Relaxed structures: RuAl2

In RuAl2, one Ru atom in 8 was replaced by Ti, Sb or Te. All runs used one cell of 24 atoms, in which the atoms and the lattice relaxed.

Ti substituting for Ru in RuAl2 (Fddd), 1 in 8, spin-polarized, relaxed in r2SCAN:
{"group": "I222", "cell": {"a": 8.047, "b": 8.841, "c": 9.498}, "sites": [["Al", "4e", 0.1725, 0, 0], ["Al", "4f", 0.1648, 0, 0.5], ["Al", "8k", 0.0793, 0.2438, 0.872], ["Al", "8k", 0.0794, 0.2507, 0.3745], ["Al", "8k", 0.173, 0.4975, 0.7468], ["Ru", "2b", 0, 0.5, 0.5], ["Ru", "4i", 0, 0, 0.2508], ["Ru", "8k", 0.2488, 0.2521, 0.1211], ["Ti", "2d", 0, 0.5, 0]]}

Sb substituting for Ru in RuAl2 (Fddd), 1 in 8, relaxed in r2SCAN:
{"group": "I222", "cell": {"a": 8.141, "b": 9.035, "c": 9.419}, "sites": [["Al", "4e", 0.1705, 0, 0], ["Al", "4f", 0.1592, 0, 0.5], ["Al", "8k", 0.0802, 0.2383, 0.8695], ["Al", "8k", 0.0835, 0.2531, 0.3754], ["Al", "8k", 0.1785, 0.4995, 0.7435], ["Ru", "2b", 0, 0.5, 0.5], ["Ru", "4i", 0, 0, 0.256], ["Ru", "8k", 0.2453, 0.255, 0.627], ["Sb", "2d", 0, 0.5, 0]]}

Sb substituting for Ru in RuAl2 (Fddd), 1 in 8, relaxed in PBEsol:
{"group": "I222", "cell": {"a": 8.143, "b": 9.015, "c": 9.412}, "sites": [["Al", "4e", 0.1704, 0, 0], ["Al", "4f", 0.1589, 0, 0.5], ["Al", "8k", 0.0807, 0.2382, 0.8694], ["Al", "8k", 0.0829, 0.2531, 0.3752], ["Al", "8k", 0.1788, 0.4989, 0.7433], ["Ru", "2b", 0, 0.5, 0.5], ["Ru", "4i", 0, 0, 0.2556], ["Ru", "8k", 0.2456, 0.2539, 0.6262], ["Sb", "2d", 0, 0.5, 0]]}

Te substituting for Ru in RuAl2 (Fddd), 1 in 8, relaxed in r2SCAN:
{"group": "I222", "cell": {"a": 8.151, "b": 9.06, "c": 9.419}, "sites": [["Al", "4e", 0.1702, 0, 0], ["Al", "4f", 0.1585, 0, 0.5], ["Al", "8k", 0.0784, 0.2384, 0.8702], ["Al", "8k", 0.0854, 0.2532, 0.3762], ["Al", "8k", 0.1801, 0.4984, 0.2575], ["Ru", "2b", 0, 0.5, 0.5], ["Ru", "4i", 0, 0, 0.2563], ["Ru", "8k", 0.2438, 0.2566, 0.63], ["Te", "2d", 0, 0.5, 0]]}

Te substituting for Ru in RuAl2 (Fddd), 1 in 8, relaxed in PBEsol:
{"group": "I222", "cell": {"a": 8.152, "b": 9.033, "c": 9.414}, "sites": [["Al", "4e", 0.1701, 0, 0], ["Al", "4f", 0.1583, 0, 0.5], ["Al", "8k", 0.0792, 0.2384, 0.8699], ["Al", "8k", 0.0844, 0.2532, 0.3758], ["Al", "8k", 0.1802, 0.4994, 0.2576], ["Ru", "2b", 0, 0.5, 0.5], ["Ru", "4i", 0, 0, 0.2558], ["Ru", "8k", 0.2445, 0.2553, 0.6287], ["Te", "2d", 0, 0.5, 0]]}

Te substituting for Ru in RuAl2 (Fddd), 1 in 8, relaxed in PBE0:
{"group": "I222", "cell": {"a": 8.126, "b": 9.051, "c": 9.383}, "sites": [["Al", "4e", 0.1707, 0, 0], ["Al", "4f", 0.1584, 0, 0.5], ["Al", "8k", 0.0767, 0.2386, 0.8702], ["Al", "8k", 0.0863, 0.2536, 0.3765], ["Al", "8k", 0.1803, 0.4976, 0.2574], ["Ru", "2b", 0, 0.5, 0.5], ["Ru", "4i", 0, 0, 0.2567], ["Ru", "8k", 0.2429, 0.2587, 0.6316], ["Te", "2d", 0, 0.5, 0]]}
